Relaxed structures: MoSiC2

One point defect at a time was put into MoSiC2: C-on-Mo antisite; Mo interstitial. The perfect cell has 28 atoms. Its lattice was held, and the atoms relaxed.

A neutral C-on-Mo antisite in MoSiC2 (R3m), 28-atom cell, relaxed in PBEsol (VASP):
{"group": "R3", "cell": {"a": 8.179, "c": 16.651}, "sites": [["C", "3a", 0, 0, 0.4182], ["C", "3a", 0, 0, 0.7594], ["C", "3a", 0, 0, 0.9424], ["C", "9b", 0.0314, 0.7994, 0.0898], ["C", "9b", 0.048, 0.8089, 0.6013], ["C", "9b", 0.1423, 0.4269, 0.9364], ["C", "9b", 0.178, 0.4727, 0.4249], ["Mo", "9b", 0.0595, 0.8182, 0.4749], ["Mo", "9b", 0.1176, 0.4201, 0.8093], ["Si", "3a", 0, 0, 0.3018], ["Si", "9b", 0.0455, 0.8115, 0.9711], ["Si", "9b", 0.1441, 0.4294, 0.3016]]}

A neutral Mo interstitial in MoSiC2 (R3m), 28-atom cell, relaxed in PBEsol (VASP):
29
Lattice="4.6371 -0.8924 -5.5502 -3.0914 -3.5696 -5.5502 -1.5457 4.4621 -5.5502" pbc="T T T"
C 0.235 -0.368 -15.775
Si -1.527 0.911 -13.353
Si 1.496 0.91 -13.154
Si -0.083 -1.763 -13.135
C -1.706 0.866 -11.425
C -0.013 -1.74 -11.266
C 1.466 1.002 -11.29
Mo 1.454 -2.807 -10.376
Mo -0.068 0.104 -10.392
Mo 1.389 2.776 -10.331
Mo -2.538 -0.284 -9.891
C 2.893 0.12 -8.365
C 1.553 -2.658 -8.296
C -0.156 -0.067 -8.257
C 1.497 2.679 -8.268
C -1.6 2.732 -8.168
C -1.627 -2.691 -8.081
C -3.131 -0.007 -7.971
Si 1.448 -0.88 -7.761
Si -0.022 1.715 -7.847
Si -1.589 -0.928 -7.421
Mo -0.61 3.843 -6.511
C 1.376 -0.82 -5.902
C 0.091 1.915 -5.898
C -1.63 -0.84 -5.581
Mo -1.475 1.081 -4.955
Mo 0.031 -1.781 -4.799
Mo 1.563 0.837 -4.769
Si -0.178 0.111 -3.042
